Relaxed structures: TaWN2

In TaWN2, one N atom in 16 (next to 4 Ta and 2 W) was replaced by C or Cl. All runs used one cell of 32 atoms, in which the atoms and the lattice relaxed.

C substituting for N (next to 4 Ta and 2 W) in TaWN2 (Pmm2), 1 in 16, relaxed in PBEsol (VASP):
{"group": "Fmm2", "cell": {"a": 11.434, "b": 11.595, "c": 10.022}, "sites": [["C", "4a", 0, 0, 0.8361], ["N", "4a", 0, 0, 0.3344], ["N", "8b", 0.25, 0.25, 0.3349], ["N", "8c", 0, 0.1251, 0.0834], ["N", "8c", 0, 0.1259, 0.5819], ["N", "8c", 0, 0.2494, 0.3341], ["N", "8d", 0.2498, 0, 0.3341], ["N", "16e", 0.2496, 0.1249, 0.0819], ["Ta", "16e", 0.1247, 0.1252, 0.7496], ["Ta", "16e", 0.125, 0.125, 0.2498], ["W", "8d", 0.1244, 0, 0.9999], ["W", "8d", 0.125, 0, 0.5001], ["W", "16e", 0.125, 0.2499, 0.0003]]}

Cl substituting for N (next to 4 Ta and 2 W) in TaWN2 (Pmm2), 1 in 16, relaxed in PBEsol (VASP):
{"group": "Fmm2", "cell": {"a": 11.619, "b": 11.643, "c": 10.073}, "sites": [["Cl", "4a", 0, 0, 0.8419], ["N", "4a", 0, 0, 0.3361], ["N", "8b", 0.25, 0.25, 0.3343], ["N", "8c", 0, 0.1248, 0.0836], ["N", "8c", 0, 0.1255, 0.5802], ["N", "8c", 0, 0.25, 0.3318], ["N", "8d", 0.2465, 0, 0.3328], ["N", "16e", 0.2488, 0.1287, 0.5817], ["Ta", "16e", 0.1239, 0.1244, 0.25], ["Ta", "16e", 0.1301, 0.1307, 0.7437], ["W", "8d", 0.1255, 0, 0.5009], ["W", "8d", 0.1344, 0, 0.0127], ["W", "16e", 0.1248, 0.2494, 0.0004]]}
